BaCr2Si2O8 (P-3m1)

The starting structure is that of BaAl2Si2O8 (P-3m1), with Al replaced by Cr.

Method
VASP relaxed the atoms and the lattice in PBE+U, with PBE PAW potentials (O, Si, Cr_pv, Ba_sv_GW), a 520 eV cutoff, Gaussian smearing of 0.05 eV, U = 3.7 eV on Cr d and 5×5×3 k-points along the computed cell's own vectors. r2SCAN was run once at that geometry, with no U, from the same starting spins. Its potential for Cr has the 3p shell in the core. The spins are collinear and spin–orbit coupling is left out, so no moment has an orbital part. An atom's moment is the part within a sphere round it, so the atoms' moments needn't add up to the cell's. In a test, such moments on V to Ni lay typically 0.2 to 0.4 μB from measured ordered moments. In a test, a search of spin orders like the one below ended with antiparallel spins for three in four known antiferromagnets, and with parallel ones for seven in eight ferromagnets.

Computing times, on virtual CPUs of a shared Intel Xeon server
Method | k-points | Work | Runs | Total CPU time
PBE+U (VASP) | 5×5×3 | 1 cell of 13 atoms, relaxed | 7 | 77 min
r2SCAN (VASP) | 5×5×3 | 1 cell of 13 atoms, fixed geometry | 1 | 9 min
A total includes any relaxation, mostly from another method's geometry, and further runs for band edges, spin states, other properties or references, whose cells and meshes can differ.

A machine-learned potential finds that the relaxed structure, once disturbed, distorts and gains about 105 meV per atom or more. The PBE+U formation energy is against the pure elements, each relaxed by the same method but with no U on Cr. It includes the fitted corrections of Wang et al. (2021) that the Materials Project uses: −0.687 eV for each O and −1.999 eV for each Cr. In a test on known compounds, such values lay typically 0.05 eV per atom from measured enthalpies, and over 0.18 in one case of ten. It doesn't show whether the crystal is stable against other compounds.

Structure
The crystal is trigonal (P-3m1). Its 13-atom cell in fractional coordinates:
a, b, c = 5.432, 5.432, 8.308 Å; α, β, γ = 90°, 90°, 120°
O 0.9912 0.4956 0.8101
O 0.5044 0.4956 0.8101
O 0.5044 0.0088 0.8101
O 0.0088 0.5044 0.1899
O 0.4956 0.5044 0.1899
O 0.4956 0.9912 0.1899
O 0.3333 0.6667 0.4592
O 0.6667 0.3333 0.5408
Si 0.6667 0.3333 0.7372
Si 0.3333 0.6667 0.2628
Cr 0.3333 0.6667 0.6859
Cr 0.6667 0.3333 0.3141
Ba 0 0 0

Spin moments in μB, in the same order of atoms:
PBE+U: 0.00 0.00 0.00 0.00 0.00 0.00 −0.02 0.02 0.00 0.00 2.85 −2.85 0.00
r2SCAN: 0.02 0.02 0.02 −0.02 −0.02 −0.02 0.00 0.00 0.00 0.00 2.77 −2.77 0.00

Results
Property | Method and value
Net spin moment of the 13-atom cell | PBE+U gives 0.00 μB, r2SCAN gives 0.00 μB
Formation energy | PBE+U gives −2.763 eV/atom
Volume | PBE+U gives 16.33 Å³ per atom

In PBE+U the state given has antiparallel spins that cancel, and a gap at the computed k-points. Its spins started with sizes of 4 μB on Cr. The crystal was first relaxed from a start with parallel spins, and two other patterns of signs were then tried at that geometry. The lower lay 4 meV per atom of Cr below the first state, so it was relaxed in its turn and is the one given. The first had parallel spins, with a net moment of 6.00 μB for this cell. So small a difference leaves the true order open. The relaxation kept the symmetry of the atoms and their starting spins. Any distortions of under 0.02 Å were then averaged out.